Relaxed structures: Li2Si2O5

One point defect at a time was put into Li2Si2O5: O vacancy (3-fold site); O interstitial; Si interstitial. The perfect cell has 36 atoms. Its lattice was held, and the atoms relaxed.

A neutral O vacancy (3-fold site) in Li2Si2O5 (Ccc2), 36-atom cell, relaxed in PBEsol (VASP):
35
Lattice="5.833 0 4.7927 -5.833 0 4.7927 2.9165 -7.3454 0" pbc="T T T"
O 1.549 -3.695 0.39
Si 0.923 -2.202 0.509
Si 2.194 -5.174 0.694
O 0.508 -1.957 2.098
O 4.868 -6.245 2.356
O -2.031 -1.126 2.398
O 4.291 -3.609 2.489
Si 3.729 -5.143 2.64
O -1.411 -3.721 2.556
Li 0.747 -6.606 2.753
Li 2.023 -0.794 2.837
Si -0.951 -2.193 2.864
O 3.346 -5.324 4.268
O -2.368 -5.361 4.409
O 5.314 -2.115 4.468
O -0.601 -1.991 4.474
O 0.918 -6.289 4.686
O -3.903 -1.064 4.823
O 1.912 -1.021 4.76
O 1.4 -3.652 4.896
O 6.926 -6.302 5.14
Si 1.946 -5.162 5.145
Li -0.902 -6.509 5.211
Li 4.939 -6.473 5.214
Si 0.882 -2.148 5.22
Li 3.79 -0.884 5.277
Li -2.037 -0.808 5.288
O 2.335 -5.298 6.763
O 0.545 -2.027 6.843
O 4.751 -6.37 7.126
O -1.891 -0.955 7.269
Si 3.784 -5.197 7.589
Si -0.911 -2.159 7.646
Li 1.956 -0.893 7.673
Li 0.911 -6.42 7.76

A neutral O interstitial in Li2Si2O5 (Ccc2), 36-atom cell, relaxed in PBEsol (VASP):
37
Lattice="5.833 0 4.7927 -5.833 0 4.7927 2.9165 -7.3454 0" pbc="T T T"
O 1.476 -3.649 0.182
Si 0.895 -2.158 0.446
Si 2.018 -5.143 0.493
O 2.419 -5.261 2.098
O 0.52 -2.021 2.056
O 3.453 -1.827 2.306
O 4.805 -6.488 2.396
O -1.936 -1.032 2.442
O -1.479 -3.674 2.58
O 4.742 -3.924 2.693
Li 0.859 -6.476 2.85
Si 3.886 -5.281 2.885
Si -0.919 -2.181 2.868
Li 1.88 -0.915 2.936
O 3.479 -5.44 4.486
O -2.379 -5.329 4.47
O -0.517 -2.045 4.476
O 5.255 -2.037 4.462
O 0.939 -6.281 4.772
O -3.933 -1.026 4.756
O 1.958 -1.049 4.839
O 6.798 -6.266 4.873
O 1.545 -3.683 4.863
Li -0.917 -6.526 5.239
Si 2.009 -5.197 5.227
Si 0.957 -2.22 5.246
Li -2.021 -0.832 5.199
Li 4.936 -6.527 5.313
Li 3.829 -0.834 5.289
O 2.333 -5.295 6.856
O 0.634 -2.169 6.863
O -1.383 -0.656 7.141
O 4.815 -6.31 7.202
Si 3.796 -5.173 7.647
Si -0.84 -2.304 7.636
Li 2.011 -0.858 7.636
Li 0.81 -6.301 7.726

A neutral Si interstitial in Li2Si2O5 (Ccc2), 36-atom cell, relaxed in PBEsol (VASP):
37
Lattice="5.833 0 4.7927 -5.833 0 4.7927 2.9165 -7.3454 0" pbc="T T T"
Si 0.86 -2.34 0.212
Si 1.954 -5.24 0.481
O 0.788 -1.847 1.781
O 2.237 -5.264 2.116
O 4.749 -6.186 2.435
O -1.761 -1.603 2.358
O 4.187 -3.599 2.649
O -0.544 -3.938 2.826
Si 3.682 -5.113 2.929
Si -0.381 -2.334 2.881
Li 0.463 -5.626 2.974
Li 1.873 -0.691 3.022
O -3.753 -1.699 4.105
O -0.116 -1.745 4.344
O 5.239 -1.879 4.364
O 3.376 -5.329 4.533
O -2.396 -5.164 4.551
O 0.867 -6.288 4.75
O 6.904 -6.467 4.823
O 6.871 -3.93 4.925
O 2.154 -0.987 4.894
O 1.324 -3.716 4.952
Li -1.74 -0.777 5.16
Li 4.954 -6.479 5.346
Si 1.903 -5.198 5.315
Li -0.854 -6.016 5.382
Li 3.914 -0.853 5.386
Si 1.217 -2.146 5.522
O 0.109 -1.704 6.721
O 2.193 -5.409 6.913
O -2.28 -0.991 7.121
O 4.568 -6.146 7.188
Si 2.693 -2.594 7.405
Si -1.21 -2.056 7.595
Li 0.778 -6.495 7.71
Si 3.719 -4.804 7.675
Li 1.131 -0.407 7.695
